Trigonal TaTi2C2N from first principles

TaTi2C2N was built from HfTi2C2N (P3m1; itself made from TiC by substitution) by replacing Hf by Ta.

Method
We optimised the atoms and lattice with plane-wave r2SCAN in our DFT code, keeping the symmetry. For comparison we relaxed it with PBEsol (our DFT code).

Computing times, on virtual CPUs of a shared AMD EPYC server
Method | k-points | One run
r2SCAN (our DFT code) | 13×13×5 | 39 s on 1 CPU
PBEsol (our DFT code) | 13×13×5 | 24 s on 1 CPU
SCAN (VASP) | 13×13×5 | not given
HSE06 (our DFT code) | 11×11×4 | 84 s on 2 CPUs
HSE12+SOC (our DFT code) | 11×11×4 | 3.2 min on 8 CPUs
RPA@r2SCAN (VASP) | n/a | not given
One run is the wall time to compute the 6-atom cell from scratch, at fixed geometry with those k-points, plus any analysis of its bands, orbitals and charges, which differs between methods. The RPA's time for a cell covers about twenty starts of its program, on the primitive cell and several k-meshes, which count as one run.

The formation energy's elemental references include diamond-cubic C. The plasma energy is the unscreened one, from the bands' slopes on the Fermi surface, which was sampled on a fine grid of its own, and not on the k-mesh. It is not the plasmon's energy, which is shifted by transitions between bands. Among metals that have been measured, Drude fits to optical data mostly come within 10% of such values for simple and noble metals. They are up to about 40% lower for transition metals and their compounds, and lower still for strongly correlated ones. The mean over directions is a root mean square. Spin-orbit coupling can matter with Ta: in tests on metals with 5d elements, it lowered the plasma energy by 5% typically and 17% at most. The resistivity is only the part that phonons cause in a perfect, ordered crystal, by the Boltzmann equation with harmonic phonons and no thermal expansion. In tests, half of 74 compounds measured 1.1 to 2 times r2SCAN's value, or 1.2 to 2.1 times PBEsol's, in part from their defects. A quarter measured more, carbides often several times as much, and a few about a third less than was computed. Spin-orbit coupling is left out, and can matter with Ta: in tests with Ta, W, Re, Ir and Pt, leaving it out put the resistivity 4 to 36% low. The mean over directions is the inverse of the mean conductivity, and is near a polycrystal's value.

Structure
The crystal is trigonal (P3m1). Its primitive cell in fractional coordinates:
a, b, c = 3.087, 3.087, 7.512 Å; α, β, γ = 90°, 90°, 120°
C 0 0 0.4986
C 0.6667 0.3333 0.1617
N 0.3333 0.6667 0.8349
Ti 0 0 0.0126
Ti 0.3333 0.6667 0.3326
Ta 0.6667 0.3333 0.6596

Properties
Property | r2SCAN | PBEsol
Formation energy (eV/atom) | −1.203 | −1.133
Volume per atom (Å³) | 10.33 | 10.12
Resistivity from phonons at 300 K (mean over directions), in μΩ cm | 26.2 | 21.9
Drude plasma energy (mean over directions), in eV | 5.40 | 5.72

It has no band gap in r2SCAN, and the states at the Fermi level are mainly Ti d and Ta d. It has none in HSE06 or HSE12+SOC either.

Stability
At 0 K, r2SCAN finds no imaginary vibration in a supercell of 300 atoms. The RPA's numerical error is about 5 meV per atom in a crystal with a clear gap and 15 in one without, or at times three times that, so it doesn't resolve smaller differences. In RPA@r2SCAN (VASP), at the r2SCAN geometry, this crystal's formation energy from the elements is −1.096 eV/atom.